Relaxed structures: Zr2CN

The C and N atoms of Zr2CN were arranged in different patterns on the sites that they share. All patterns used one cell of 12 atoms with 6 of these sites, and the atoms and the lattice relaxed.

Zr2CN (P3m1), relaxed in PBE (VASP):
{"group": "P3m1", "cell": {"a": 3.295, "c": 16.12}, "sites": [["C", "1a", 0, 0, 0.3326], ["C", "1a", 0, 0, 0.8367], ["C", "1c", "2/3", "1/3", 0.6642], ["N", "1b", "1/3", "2/3", 0.0039], ["N", "1b", "1/3", "2/3", 0.4989], ["N", "1c", "2/3", "1/3", 0.1636], ["Zr", "1a", 0, 0, 0.0844], ["Zr", "1a", 0, 0, 0.5843], ["Zr", "1b", "1/3", "2/3", 0.2499], ["Zr", "1b", "1/3", "2/3", 0.7509], ["Zr", "1c", "2/3", "1/3", 0.414], ["Zr", "1c", "2/3", "1/3", 0.9165]]}

Zr2CN (P-3m1), relaxed in r2SCAN (VASP):
{"group": "P-3m1", "cell": {"a": 3.294, "c": 16.089}, "sites": [["C", "1a", 0, 0, 0], ["C", "2d", "1/3", "2/3", 0.1722], ["N", "1b", 0, 0, 0.5], ["N", "2d", "1/3", "2/3", 0.6622], ["Zr", "2c", 0, 0, 0.2507], ["Zr", "2d", "1/3", "2/3", 0.4201], ["Zr", "2d", "1/3", "2/3", 0.9166]]}
